Crystal record: NaTlSe2 (R-3m)

This crystal was built from NaTlO2 (R-3m) by replacing O by Se.

Method
Structure relaxed by r2SCAN in the program VASP. Also run on that structure: the hybrid r2SCAN0 (VASP). Relaxed separately: PBEsol (GPAW).

Computing times, on virtual CPUs of a shared Intel Xeon server
Method | k-points | One run
r2SCAN (VASP) | 8×8×8 | not given
r2SCAN (GPAW) | 8×8×8 | 7 min on 8 CPUs
PBEsol (GPAW) | 8×8×8 | 3.3 min on 2 CPUs
r2SCAN+rVV10 (VASP) | 8×8×8 | not given
r2SCAN0 (VASP) | 5×5×5 | not given
One run is the wall time to compute the 4-atom cell from scratch, at fixed geometry with those k-points, plus any analysis of its bands, orbitals and charges, which differs between methods.

The r2SCAN0 k-mesh misses a band edge, which was reached by a step of 0.35 eV along the r2SCAN bands. Spin-orbit coupling is left out of the properties listed below, though the crystal holds Tl.

Structure
The crystal is trigonal (R-3m). Its primitive cell in JSON:
{"lattice_angstrom": [[-2.0477, 3.5468, 0.0], [2.0477, 3.5468, 0.0], [2.0477, -1.1823, -6.9934]], "species": ["Se", "Se", "Na", "Tl"], "fractional": [[0.5134, 0.7433, 0.7702], [0.4866, 0.2567, 0.2298], [0.0, 0.5, 0.5], [0.0, 0.0, 0.0]]}

Stability
At 0 K, PBEsol finds no imaginary vibration at the zone centre.

Properties
Property | Method and value
Band gap (eV) | r2SCAN gives 0.41, r2SCAN0 gives 1.61, PBEsol gives 0.16
Formation energy (eV/atom) | r2SCAN gives −0.657, PBEsol gives −0.518
Volume per atom (Å³) | r2SCAN gives 25.40, PBEsol gives 24.95
Bulk modulus (GPa) | PBEsol gives 37
Harmonic-mean electron mass (m_e) | r2SCAN gives 0.330
Harmonic-mean hole mass (m_e) | r2SCAN gives 0.72

In r2SCAN the gap is indirect; the valence edge is mainly Se p; the conduction edge is mainly Tl s and Se p. With 11×11×11 k-points in place of 8×8×8, r2SCAN gives a harmonic-mean hole mass of 1.16 m_e.